Crystal record: Pt4FeZn3 (I4/mmm)

This crystal was modelled from Pt4CuZn3 (I4/mmm) by replacing Cu by Fe.

VASP relaxed the cell in r2SCAN, with PBE PAW potentials (Fe, Zn, Pt), a 500 eV cutoff, Gaussian smearing of 0.1 eV. A copy was also relaxed with PBEsol (GPAW) and the machine-learned potential SevenNet-l3i5.

Computing times, on virtual CPUs of a shared Intel Xeon server
Method | k-points | One run
r2SCAN (VASP) | 9×9×9 | not given
r2SCAN (GPAW) | 9×9×9 | 35 min on 8 CPUs
PBEsol (GPAW) | 9×9×9 | 8.8 min on 8 CPUs
rMS-RPBEl (VASP) | 9×9×9 | not given
SevenNet-l3i5 | n/a | under 1 s on 1 CPU
One run is the wall time to compute the 8-atom cell from scratch, at fixed geometry with those k-points, plus any analysis of its bands, orbitals and charges, which differs between methods.

The density of states is a broadened average over interpolated bands, and can be 20% or more from the value at the Fermi level itself. The spins were started parallel, and another order may lie lower.

Property | r2SCAN | PBEsol | SevenNet-l3i5
Formation energy (eV/atom) | −0.551 | −0.453 | −0.439
Spin moment per atom (μB) | 0.50 | 0.48 | n/a
Volume per atom (Å³) | 14.18 | 13.92 | 14.45
Bulk modulus (GPa) | n/a | n/a | 185
Density of states at E_F (states/eV per atom) | 0.23 | 0.51 | n/a

It has no band gap in r2SCAN, and the states at the Fermi level are mainly Pt d and Fe d.

At 0 K, SevenNet-l3i5 finds no imaginary vibration in a supercell of 32 atoms.

data_Pt4FeZn3
_symmetry_space_group_name_H-M 'I4/mmm'
_symmetry_Int_Tables_number 139
_cell_length_a 4.019
_cell_length_b 4.019
_cell_length_c 14.046
_cell_angle_alpha 90
_cell_angle_beta 90
_cell_angle_gamma 90
loop_
_atom_site_label
_atom_site_fract_x
_atom_site_fract_y
_atom_site_fract_z
Fe1 0 0 0
Zn1 0 0 0.5
Zn2 0 0 0.2507
Pt1 0 0.5 0.1235